Relaxed structures: Nb2WMo3

Biaxial strain was applied to Nb2WMo3 in the (001) plane. Positive strain is tensile. Indices refer to the conventional cell of the ordered crystal (Cmm2). The atoms and the rest of the lattice relaxed, so that the only stress is the imposed one.

Nb2WMo3 (Cmm2), relaxed in PBE (VASP):
{"group": "Cmm2", "cell": {"a": 3.206, "b": 4.545, "c": 13.602}, "sites": [["Mo", "2a", 0, 0, 0.3338], ["Mo", "2a", 0, 0, 0.6711], ["Mo", "2b", 0, 0.5, 0.8326], ["Nb", "2b", 0, 0.5, 0.1652], ["Nb", "2b", 0, 0.5, 0.5023], ["W", "2a", 0, 0, 0.9949]]}

Nb2WMo3 (Cmm2), -1% biaxial strain in the (001) plane, relaxed in PBE (VASP):
{"group": "Cmm2", "cell": {"a": 3.174, "b": 4.5, "c": 13.742}, "sites": [["Mo", "2a", 0, 0, 0.3338], ["Mo", "2a", 0, 0, 0.6714], ["Mo", "2b", 0, 0.5, 0.8326], ["Nb", "2b", 0, 0.5, 0.165], ["Nb", "2b", 0, 0.5, 0.5025], ["W", "2a", 0, 0, 0.9947]]}

Nb2WMo3 (Cmm2), -2% biaxial strain in the (001) plane, relaxed in PBE (VASP):
{"group": "Cmm2", "cell": {"a": 3.141, "b": 4.455, "c": 13.879}, "sites": [["Mo", "2a", 0, 0, 0.3285], ["Mo", "2a", 0, 0, 0.6662], ["Mo", "2b", 0, 0.5, 0.1674], ["Nb", "2b", 0, 0.5, 0.4973], ["Nb", "2b", 0, 0.5, 0.8352], ["W", "2a", 0, 0, 0.0054]]}

Nb2WMo3 (Cmm2), -3% biaxial strain in the (001) plane, relaxed in PBE (VASP):
{"group": "Cmm2", "cell": {"a": 3.109, "b": 4.409, "c": 14.008}, "sites": [["Mo", "2a", 0, 0, 0.3338], ["Mo", "2a", 0, 0, 0.6716], ["Mo", "2b", 0, 0.5, 0.8326], ["Nb", "2b", 0, 0.5, 0.1646], ["Nb", "2b", 0, 0.5, 0.5029], ["W", "2a", 0, 0, 0.9946]]}

Nb2WMo3 (Cmm2), -3% biaxial strain in the (001) plane, other dimensions held, relaxed in PBE (VASP):
{"group": "Cmm2", "cell": {"a": 3.109, "b": 4.409, "c": 13.602}, "sites": [["Mo", "2a", 0, 0, 0.3339], ["Mo", "2a", 0, 0, 0.6707], ["Mo", "2b", 0, 0.5, 0.8323], ["Nb", "2b", 0, 0.5, 0.1654], ["Nb", "2b", 0, 0.5, 0.5023], ["W", "2a", 0, 0, 0.9952]]}
